Relaxed structures from a DFT study of Br on O's site in Ga2O3 (C2/m)

They can include metastable forms and reference structures, such as a clean host or a free molecule. Learned potentials proposed many of the starting structures, and made any amorphous part.

A periodic cell (BrGa32O47, charge +2, net moment 1 μB), relaxed in HSE06:
80
Lattice="7.5168 1.5199 -5.6385 -6.1282 7.5993 -0.0024 4.7396 7.5993 5.6432" pbc="T T T"
O 3.418 6.129 -5.262
Ga 1.611 9.14 -5.171
Ga 5.319 6.081 -4.585
Ga 5.232 3.084 -4.511
O 7.15 3.037 -4.268
O 1.045 7.636 -4.259
Ga 8.218 4.509 -3.939
Ga 2.099 6.136 -3.943
O 4.933 1.529 -3.401
O 4.916 4.598 -3.39
O 5.015 7.629 -3.424
Br 2.777 9.128 -2.656
O 2.518 3.001 -2.202
O 2.499 6.031 -2.153
O 8.726 7.648 -2.163
O 2.53 12.19 -2.153
Ga -0.665 9.116 -1.654
Ga 5.426 4.579 -1.637
Ga -0.656 6.043 -1.626
Ga 5.458 7.598 -1.64
Ga 5.457 10.673 -1.619
Ga 5.429 13.714 -1.594
O 0.322 7.591 -1.366
O 0.305 10.654 -1.373
O 0.278 4.493 -1.332
O 6.432 6.087 -1.322
O 6.41 9.135 -1.33
O 6.427 12.191 -1.338
Ga 2.29 1.482 -1.107
Ga 2.179 4.482 -1.026
Ga 8.353 6.129 -1.029
Ga 8.302 9.145 -0.997
Ga 2.147 7.428 -0.867
Ga 2.132 10.81 -0.86
O 4.071 7.585 -0.385
O 4.085 4.531 -0.336
O -1.997 6.078 -0.337
O -1.995 9.107 -0.344
O 10.3 9.128 -0.31
O 4.076 10.661 -0.343
O 4.078 13.681 -0.311
O -4.075 7.598 0.193
O 2.016 9.138 0.308
O 2.039 2.983 0.389
O 2.016 5.991 0.409
O 8.165 7.63 0.368
O 8.146 10.634 0.385
O 2.03 12.206 0.449
Ga 3.933 6.017 1.027
Ga -2.148 7.597 1.016
Ga 3.927 9.145 0.99
Ga -2.204 10.63 1.071
Ga 3.949 12.173 1.122
Ga 3.858 15.176 1.132
O -0.294 4.526 1.434
O 5.804 6.09 1.412
O -0.248 7.589 1.384
O 5.803 9.122 1.396
O -0.285 10.622 1.388
O 5.847 12.197 1.403
Ga 6.804 7.608 1.637
Ga 0.681 6.045 1.725
Ga 0.721 9.113 1.694
Ga 6.786 10.652 1.671
Ga 0.649 12.166 1.705
O 3.453 7.596 2.056
O -2.517 9.085 2.232
O 3.597 10.606 2.236
O 3.614 4.556 2.257
O 3.574 13.666 2.266
O 1.219 15.184 3.367
O 1.192 9.12 3.471
O 1.132 12.166 3.46
Ga 3.819 7.587 3.774
Ga 4.023 10.578 4.028
O 4.962 8.975 4.357
O -1.166 13.804 4.352
Ga 0.89 13.691 4.548
Ga 0.81 10.66 4.63
O 2.674 10.65 5.316

A periodic cell (BrGa32O47, charge +1), relaxed in HSE06:
80
Lattice="7.5168 1.5199 -5.6385 -6.1282 7.5993 -0.0024 4.7396 7.5993 5.6432" pbc="T T T"
O 3.427 6.111 -5.262
Ga 1.818 9.116 -4.655
Ga 5.244 3.068 -4.572
Ga 5.332 6.074 -4.602
O 7.152 3.09 -4.318
O 1.028 7.541 -4.319
Ga 8.241 4.538 -3.95
Ga 2.115 6.088 -3.939
O 5.086 7.593 -3.458
O 4.98 1.519 -3.438
O 4.927 4.577 -3.42
Br 2.905 9.12 -2.49
O 2.557 3.016 -2.214
O 2.531 6.028 -2.155
O 8.685 7.63 -2.183
O 2.535 12.188 -2.168
Ga 5.416 4.569 -1.658
Ga -0.678 6.052 -1.66
Ga 5.435 7.595 -1.651
Ga -0.662 9.109 -1.675
Ga 5.439 10.663 -1.649
O 0.291 4.522 -1.36
O 0.321 7.579 -1.393
O 0.303 10.649 -1.391
O 6.419 6.078 -1.346
O 6.403 9.127 -1.349
O 6.42 12.18 -1.343
Ga 2.261 1.495 -1.114
Ga 2.193 4.487 -1.027
Ga 8.333 6.123 -1.046
Ga 8.314 9.142 -1.028
Ga 2.144 7.427 -0.864
Ga 2.132 10.801 -0.867
O -2.011 6.079 -0.37
O -2.001 9.1 -0.383
O 4.069 13.679 -0.35
O 4.093 4.536 -0.343
O 4.088 7.555 -0.335
O 10.236 9.128 -0.347
O 4.096 10.681 -0.322
O -4.057 7.596 0.21
O 2.03 9.128 0.337
O 2.052 2.996 0.375
O 2.025 6.003 0.419
O 8.148 7.62 0.353
O 8.142 10.637 0.372
O 2.032 12.209 0.425
Ga -2.133 7.6 1.021
Ga 3.926 9.131 1.037
Ga -2.173 10.638 1.044
Ga 3.939 6.045 1.062
Ga 3.954 12.167 1.088
Ga 3.859 15.173 1.067
O -0.233 7.596 1.34
O -0.278 4.523 1.388
O 5.823 6.084 1.399
O 5.814 9.122 1.385
O -0.255 10.645 1.352
O 5.848 12.177 1.407
Ga 6.805 7.606 1.637
Ga 0.668 6.05 1.706
Ga 0.711 9.124 1.688
Ga 6.8 10.642 1.666
Ga 0.676 12.173 1.7
O 3.605 4.55 2.232
O 3.518 7.6 2.158
O -2.431 9.127 2.182
O 3.578 10.625 2.225
O 3.564 13.665 2.227
O 1.209 15.188 3.373
O 1.159 9.131 3.457
O 1.158 12.155 3.452
Ga 3.967 7.6 3.899
Ga 4.033 10.606 4.005
Ga -2.086 12.18 4.015
O 5.025 9.068 4.295
O -1.108 13.728 4.29
Ga 0.86 13.682 4.541
Ga 0.802 10.656 4.617
O 2.677 10.65 5.288

A periodic cell (BrGa32O47, net moment 1 μB), relaxed in HSE06:
80
Lattice="7.5168 1.5199 -5.6385 -6.1282 7.5993 -0.0024 4.7396 7.5993 5.6432" pbc="T T T"
O 3.43 6.107 -5.258
Ga 1.812 9.113 -4.675
Ga 5.242 3.062 -4.568
Ga 5.325 6.068 -4.6
O 7.15 3.087 -4.319
O 1.026 7.54 -4.312
Ga 8.237 4.535 -3.952
Ga 2.115 6.089 -3.939
O 5.088 7.593 -3.457
O 4.978 1.517 -3.433
O 4.931 4.574 -3.417
Br 2.892 9.12 -2.485
O 2.561 3.012 -2.218
O 2.531 6.026 -2.154
O 8.683 7.63 -2.19
O 2.53 12.186 -2.169
Ga 5.416 4.568 -1.654
Ga -0.674 6.05 -1.659
Ga -0.662 9.109 -1.671
Ga 5.436 7.591 -1.65
Ga 5.442 10.665 -1.643
Ga 5.433 13.704 -1.618
O 0.298 4.52 -1.358
O 0.324 7.58 -1.388
O 6.405 9.126 -1.353
O 0.304 10.649 -1.385
O 6.424 6.076 -1.348
O 6.424 12.183 -1.337
Ga 2.27 1.487 -1.119
Ga 8.34 6.127 -1.054
Ga 2.199 4.481 -1.029
Ga 8.319 9.143 -1.035
Ga 2.148 7.424 -0.865
Ga 2.133 10.802 -0.862
O -2.009 6.079 -0.372
O -2.002 9.101 -0.382
O 10.225 9.127 -0.352
O 4.092 4.539 -0.34
O 4.084 7.555 -0.339
O 4.092 10.682 -0.323
O 4.067 13.678 -0.349
O -4.051 7.597 0.214
O 8.151 7.615 0.349
O 2.028 9.13 0.338
O 2.056 3.005 0.379
O 2.023 6.004 0.421
O 8.144 10.636 0.371
O 2.028 12.206 0.43
Ga -2.133 7.601 1.023
Ga 3.919 9.134 1.043
Ga 3.936 6.046 1.066
Ga -2.184 10.641 1.052
Ga 3.952 12.17 1.09
Ga 3.857 15.174 1.069
O -0.237 7.599 1.339
O -0.283 4.522 1.384
O 5.82 6.083 1.39
O 5.812 9.124 1.375
O -0.266 10.646 1.353
O 5.845 12.177 1.406
Ga 6.802 7.606 1.626
Ga 0.664 6.049 1.701
Ga 0.709 9.129 1.686
Ga 6.801 10.642 1.663
Ga 0.672 12.173 1.7
O 3.607 4.552 2.238
O 3.527 7.601 2.158
O -2.43 9.127 2.188
O 3.58 10.628 2.226
O 3.564 13.665 2.23
O 1.21 15.186 3.36
O 1.152 9.136 3.456
O 1.154 12.158 3.452
Ga 3.972 7.601 3.905
Ga 4.035 10.605 4.008
O 5.035 9.07 4.288
O -1.098 13.729 4.292
Ga 0.87 13.688 4.54
Ga 0.807 10.659 4.618
O 2.677 10.651 5.287

A periodic cell (BrGa32O47, charge +2, net moment 1 μB), relaxed in DD-RSH-CAM:
80
Lattice="7.5168 1.5199 -5.6385 -6.1282 7.5993 -0.0024 4.7396 7.5993 5.6432" pbc="T T T"
O 3.425 6.126 -5.248
Ga 1.612 9.142 -5.194
Ga 5.326 6.083 -4.587
Ga 5.243 3.083 -4.519
O 7.162 3.031 -4.286
O 1.061 7.644 -4.272
Ga 8.215 4.507 -3.937
Ga 2.096 6.134 -3.94
O 4.971 1.53 -3.405
O 4.958 4.593 -3.394
O 5.048 7.625 -3.432
Br 2.747 9.117 -2.663
O 2.479 2.997 -2.197
O 8.684 7.648 -2.158
O 2.455 6.028 -2.142
O 2.485 12.189 -2.141
Ga 5.43 4.578 -1.634
Ga -0.653 6.046 -1.623
Ga 5.46 7.598 -1.647
Ga -0.664 9.116 -1.65
Ga 5.459 10.672 -1.627
Ga 5.436 13.713 -1.591
O 0.319 7.592 -1.355
O 0.301 10.652 -1.36
O 0.272 4.496 -1.323
O 6.424 6.088 -1.314
O 6.402 9.133 -1.324
O 6.419 12.189 -1.326
Ga 2.288 1.481 -1.1
Ga 2.172 4.476 -1.017
Ga 8.344 6.133 -1.022
Ga 8.292 9.146 -0.992
Ga 2.133 7.413 -0.843
Ga 2.118 10.822 -0.835
O 4.058 7.587 -0.402
O -2.001 9.104 -0.354
O 4.064 10.656 -0.358
O 4.079 4.533 -0.343
O -2.003 6.08 -0.348
O 10.301 9.128 -0.324
O 4.073 13.683 -0.32
O -4.079 7.599 0.184
O 2.019 9.138 0.323
O 2.046 2.985 0.399
O 2.023 5.99 0.424
O 8.175 7.631 0.378
O 8.156 10.631 0.397
O 2.038 12.208 0.465
Ga 3.942 6.013 1.023
Ga -2.148 7.597 1.017
Ga 3.934 9.146 0.982
Ga -2.197 10.626 1.071
Ga 3.96 12.176 1.118
Ga 3.868 15.18 1.125
O -0.285 4.522 1.425
O 5.813 6.092 1.397
O -0.242 7.587 1.373
O 5.811 9.122 1.378
O -0.275 10.628 1.38
O 5.856 12.196 1.395
Ga 6.802 7.61 1.633
Ga 0.671 6.043 1.725
Ga 0.707 9.114 1.695
Ga 6.783 10.65 1.669
Ga 0.643 12.171 1.71
O 3.497 7.595 2.05
O -2.486 9.089 2.225
O 3.635 10.607 2.231
O 3.653 4.556 2.256
O 3.619 13.672 2.26
O 1.182 15.185 3.369
O 1.151 9.121 3.476
O 1.092 12.17 3.469
Ga 3.829 7.588 3.769
Ga 4.028 10.581 4.029
O 4.954 8.973 4.359
O -1.173 13.809 4.358
Ga 0.803 10.661 4.638
Ga 0.888 13.693 4.557
O 2.668 10.65 5.305

A periodic cell (BrGa32O47, charge +1), relaxed in DD-RSH-CAM:
80
Lattice="7.5168 1.5199 -5.6385 -6.1282 7.5993 -0.0024 4.7396 7.5993 5.6432" pbc="T T T"
O 3.433 6.109 -5.249
Ga 5.255 3.066 -4.583
Ga 5.335 6.072 -4.607
Ga 1.831 9.115 -4.649
O 7.16 3.088 -4.34
O 1.037 7.542 -4.339
Ga 8.23 4.537 -3.953
Ga 2.105 6.089 -3.941
O 5.116 7.594 -3.464
O 5.021 1.518 -3.441
O 4.973 4.571 -3.423
Br 2.893 9.121 -2.476
O 2.517 3.01 -2.21
O 8.637 7.63 -2.181
O 2.488 12.191 -2.162
O 2.487 6.024 -2.149
Ga 5.423 4.566 -1.654
Ga -0.67 6.054 -1.657
Ga 5.434 7.595 -1.653
Ga -0.657 9.11 -1.672
Ga 5.44 10.661 -1.648
Ga 5.435 13.701 -1.619
O 0.319 7.582 -1.376
O 0.302 10.648 -1.375
O 0.285 4.522 -1.348
O 6.408 6.079 -1.338
O 6.392 9.126 -1.34
O 6.41 12.178 -1.334
Ga 2.254 1.49 -1.11
Ga 2.188 4.482 -1.023
Ga 8.324 6.128 -1.041
Ga 8.305 9.141 -1.025
Ga 2.141 7.418 -0.851
Ga 2.128 10.81 -0.852
O 4.085 4.535 -0.353
O -2.016 6.079 -0.381
O -2.007 9.102 -0.393
O 10.227 9.128 -0.365
O 4.059 13.68 -0.36
O 4.081 7.551 -0.34
O 4.088 10.686 -0.325
O -4.056 7.597 0.208
O 2.058 2.998 0.386
O 2.034 6.008 0.428
O 8.16 7.618 0.363
O 2.036 9.128 0.351
O 8.151 10.636 0.383
O 2.037 12.206 0.436
Ga -2.13 7.599 1.012
Ga 3.932 9.131 1.036
Ga -2.169 10.639 1.04
Ga 3.949 6.044 1.06
Ga 3.963 12.169 1.085
Ga 3.872 15.176 1.056
O -0.23 7.596 1.332
O -0.251 10.647 1.344
O -0.273 4.525 1.377
O 5.833 6.084 1.386
O 5.822 9.122 1.371
O 5.855 12.175 1.397
Ga 6.803 7.607 1.63
Ga 0.661 6.05 1.702
Ga 0.7 9.125 1.685
Ga 6.796 10.641 1.664
Ga 0.669 12.174 1.7
O 3.646 4.551 2.231
O 3.561 7.598 2.157
O -2.4 9.127 2.177
O 3.616 10.628 2.224
O 3.608 13.67 2.222
O 1.173 15.187 3.37
O 1.112 9.132 3.46
O 1.114 12.159 3.459
Ga 3.977 7.6 3.902
Ga 4.038 10.606 4.009
O 5.019 9.068 4.297
O -1.113 13.728 4.297
Ga 0.855 13.686 4.547
Ga 0.793 10.656 4.623
O 2.668 10.65 5.276

A periodic cell (BrGa32O47, net moment 1 μB), relaxed in DD-RSH-CAM:
80
Lattice="7.5168 1.5199 -5.6385 -6.1282 7.5993 -0.0024 4.7396 7.5993 5.6432" pbc="T T T"
O 3.435 6.102 -5.246
Ga 1.831 9.114 -4.662
Ga 5.25 3.064 -4.576
Ga 5.328 6.071 -4.603
O 7.16 3.087 -4.341
O 1.036 7.542 -4.334
Ga 8.228 4.539 -3.953
Ga 2.105 6.085 -3.942
O 5.114 7.597 -3.463
O 5.021 1.516 -3.441
O 4.975 4.572 -3.42
Br 2.892 9.121 -2.491
O 2.52 3.01 -2.212
O 8.639 7.631 -2.185
O 2.487 12.193 -2.16
O 2.488 6.022 -2.15
Ga 5.424 4.567 -1.65
Ga -0.667 6.053 -1.655
Ga 5.435 7.593 -1.653
Ga -0.656 9.11 -1.671
Ga 5.441 10.663 -1.646
O 0.324 7.582 -1.375
O 0.305 10.648 -1.375
O 0.29 4.522 -1.347
O 6.413 6.079 -1.337
O 6.395 9.126 -1.341
O 6.414 12.18 -1.33
Ga 2.261 1.485 -1.12
Ga 2.193 4.477 -1.022
Ga 8.329 6.132 -1.044
Ga 8.31 9.144 -1.029
Ga 2.147 7.414 -0.855
Ga 2.131 10.811 -0.848
O 4.085 4.535 -0.351
O -2.016 6.08 -0.385
O -2.009 9.099 -0.397
O 10.223 9.128 -0.364
O 4.063 13.684 -0.358
O 4.08 7.547 -0.344
O 4.088 10.689 -0.326
O -4.049 7.596 0.204
O 2.059 3.009 0.391
O 2.032 6.008 0.433
O 8.157 7.614 0.36
O 2.037 9.133 0.353
O 8.15 10.635 0.382
O 2.035 12.204 0.445
Ga -2.13 7.602 1.011
Ga 3.926 9.134 1.042
Ga -2.179 10.64 1.046
Ga 3.944 6.045 1.06
Ga 3.957 12.169 1.087
Ga 3.867 15.172 1.059
O -0.234 7.598 1.334
O -0.261 10.646 1.345
O -0.282 4.525 1.378
O 5.826 6.082 1.386
O 5.818 9.122 1.368
O 5.85 12.174 1.398
Ga 6.799 7.605 1.623
Ga 0.658 6.05 1.698
Ga 0.7 9.128 1.682
Ga 6.797 10.641 1.661
Ga 0.666 12.172 1.701
O 3.647 4.552 2.232
O 3.565 7.599 2.156
O -2.403 9.126 2.181
O 3.618 10.629 2.226
O 3.608 13.668 2.226
O 1.172 15.185 3.364
O 1.111 9.135 3.458
O 1.114 12.156 3.459
Ga 3.976 7.6 3.903
Ga 4.039 10.607 4.012
Ga -2.08 12.181 4.02
O 5.026 9.068 4.294
O -1.108 13.73 4.3
Ga 0.863 13.686 4.541
Ga 0.798 10.657 4.625
O 2.672 10.649 5.281
